Relaxed structures: ZrTi3N4

One point defect at a time was put into ZrTi3N4: N vacancy (next to 4 Ti and 2 Zr); N interstitial; B interstitial. The perfect cell has 32 atoms. Its lattice was held, and the atoms relaxed.

ZrTi3N4 (Cmmm), relaxed in PBE:
{"group": "Cmmm", "cell": {"a": 6.139, "b": 8.691, "c": 3.076}, "sites": [["N", "4h", 0.2382, 0, 0.5], ["N", "4i", 0, 0.2441, 0], ["Ti", "2a", 0, 0, 0], ["Ti", "4f", 0.25, 0.25, 0.5], ["Zr", "2b", 0, 0.5, 0]]}

A neutral N vacancy (next to 4 Ti and 2 Zr) in ZrTi3N4 (Cmmm), 32-atom cell, relaxed in PBE:
{"group": "Fmm2", "cell": {"a": 6.153, "b": 17.382, "c": 12.279}, "sites": [["N", "4a", 0, 0, 0.131], ["N", "4a", 0, 0, 0.3686], ["N", "4a", 0, 0, 0.632], ["N", "8c", 0, 0.2489, 0.3808], ["N", "8c", 0, 0.25, 0.1189], ["N", "16e", 0.2472, 0.1217, 0.751], ["N", "16e", 0.2494, 0.1282, 0], ["Ti", "8b", 0.25, 0.25, 0.4996], ["Ti", "8c", 0, 0.123, 0.6232], ["Ti", "8c", 0, 0.1232, 0.1271], ["Ti", "8c", 0, 0.1255, 0.3753], ["Ti", "8c", 0, 0.1306, 0.8768], ["Ti", "8d", 0.239, 0, 0.2458], ["Zr", "8b", 0.25, 0.25, 0.2492], ["Zr", "8d", 0.2472, 0, 0.5009]]}

A neutral N interstitial in ZrTi3N4 (Cmmm), 32-atom cell, relaxed in PBE:
{"group": "Fmm2", "cell": {"a": 6.153, "b": 12.279, "c": 17.382}, "sites": [["N", "4a", 0, 0, 0.1267], ["N", "4a", 0, 0, 0.3843], ["N", "4a", 0, 0, 0.8786], ["N", "8c", 0, 0.2376, 0.6316], ["N", "8c", 0, 0.2499, 0.8759], ["N", "8d", 0.1096, 0, 0.6259], ["N", "16e", 0.2452, 0.1199, 0.0021], ["N", "16e", 0.2471, 0.1312, 0.255], ["Ti", "4a", 0, 0, 0.0027], ["Ti", "4a", 0, 0, 0.5084], ["Ti", "8c", 0, 0.2476, 0.7558], ["Ti", "16e", 0.2266, 0.136, 0.1299], ["Ti", "16e", 0.2492, 0.124, 0.8784], ["Zr", "4a", 0, 0, 0.2548], ["Zr", "4a", 0, 0, 0.7497], ["Zr", "8c", 0, 0.2467, 0.5023]]}

A neutral B interstitial in ZrTi3N4 (Cmmm), 32-atom cell, relaxed in PBE:
33
Lattice="0 0 6.1527 6.1393 0 3.0763 0 8.6912 -3.0763" pbc="T T T"
N 1.478 8.65 -1.524
N 1.928 2.97 0
Zr 0.185 4.219 0
N 0.059 6.494 0
N 3.145 6.487 0
Zr 3.12 8.654 0
N 4.707 8.636 1.533
N 1.478 8.65 1.524
Ti 4.634 2.13 1.573
N 4.626 4.34 1.576
Ti 1.571 6.545 1.564
Ti 4.657 6.491 1.564
Ti 1.499 2.018 1.652
N 1.66 4.533 1.672
N 5.989 1.968 3.076
N 0.005 2.072 3.076
N 3.059 2.205 3.076
Zr 0.032 4.335 3.076
Ti 3.122 4.366 3.076
N 3.131 6.445 3.076
N 0.04 6.546 3.076
Zr 3.119 8.613 3.076
Ti 6.138 8.64 3.076
Ti 0.008 8.654 3.076
Ti 1.499 2.018 4.501
N 1.66 4.533 4.481
Ti 4.634 2.13 4.579
N 4.626 4.34 4.576
Ti 1.571 6.545 4.589
Ti 4.657 6.491 4.589
N 4.707 8.636 4.619
B 3.099 2.214 6.153
Ti 3.179 4.482 6.153
